Relaxed structures: ZrO2

Biaxial strain was applied to ZrO2 in the (001) plane. Positive strain is tensile. The atoms and the rest of the lattice relaxed, so that the only stress is the imposed one.

ZrO2 (I41/amd), relaxed in BLYP (our DFT code):
{"group": "I4_1/amd", "origin": 2, "cell": {"a": 4.061, "c": 10.872}, "sites": [["O", "8e", 0, 0.25, 0.1741], ["Zr", "4b", 0, 0.25, 0.375]]}

ZrO2 (I41/amd), -1% biaxial strain in the (001) plane, relaxed in PBEsol (VASP):
{"group": "I4_1/amd", "origin": 2, "cell": {"a": 3.961, "c": 10.804}, "sites": [["O", "8e", 0, 0.25, 0.1754], ["Zr", "4b", 0, 0.25, 0.375]]}

ZrO2 (I41/amd), -1% biaxial strain in the (001) plane, relaxed in r2SCAN (our DFT code):
{"group": "I4_1/amd", "origin": 2, "cell": {"a": 3.974, "c": 10.835}, "sites": [["O", "8e", 0, 0.25, 0.0748], ["Zr", "4a", 0, 0.25, 0.875]]}

ZrO2 (I41/amd), +1% biaxial strain in the (001) plane, relaxed in PBEsol (VASP):
{"group": "I4_1/amd", "origin": 2, "cell": {"a": 4.041, "c": 10.525}, "sites": [["O", "8e", 0, 0.25, 0.078], ["Zr", "4a", 0, 0.25, 0.875]]}

ZrO2 (I41/amd), +1% biaxial strain in the (001) plane, relaxed in r2SCAN (our DFT code):
{"group": "I4_1/amd", "origin": 2, "cell": {"a": 4.054, "c": 10.564}, "sites": [["O", "8e", 0, 0.25, 0.0779], ["Zr", "4a", 0, 0.25, 0.875]]}

ZrO2 (I41/amd), +2% biaxial strain in the (001) plane, relaxed in PBEsol (VASP):
{"group": "I4_1/amd", "origin": 2, "cell": {"a": 4.081, "c": 10.4}, "sites": [["O", "8e", 0, 0.25, 0.1704], ["Zr", "4b", 0, 0.25, 0.375]]}

ZrO2 (I41/amd), +2% biaxial strain in the (001) plane, relaxed in BLYP (our DFT code):
{"group": "I4_1/amd", "origin": 2, "cell": {"a": 4.142, "c": 10.621}, "sites": [["O", "8e", 0, 0.25, 0.1714], ["Zr", "4b", 0, 0.25, 0.375]]}

ZrO2 (I41/amd), +2% biaxial strain in the (001) plane, relaxed in r2SCAN (our DFT code):
{"group": "I4_1/amd", "origin": 2, "cell": {"a": 4.094, "c": 10.442}, "sites": [["O", "8e", 0, 0.25, 0.1706], ["Zr", "4b", 0, 0.25, 0.375]]}

ZrO2 (I41/amd), +2% biaxial strain in the (001) plane, other dimensions held, relaxed in PBEsol (VASP):
{"group": "I4_1/amd", "origin": 2, "cell": {"a": 4.081, "c": 10.66}, "sites": [["O", "8e", 0, 0.25, 0.1732], ["Zr", "4b", 0, 0.25, 0.375]]}

ZrO2 (I41/amd), +2% biaxial strain in the (001) plane, other dimensions held, relaxed in r2SCAN (our DFT code):
{"group": "I4_1/amd", "origin": 2, "cell": {"a": 4.094, "c": 10.69}, "sites": [["O", "8e", 0, 0.25, 0.1732], ["Zr", "4b", 0, 0.25, 0.375]]}
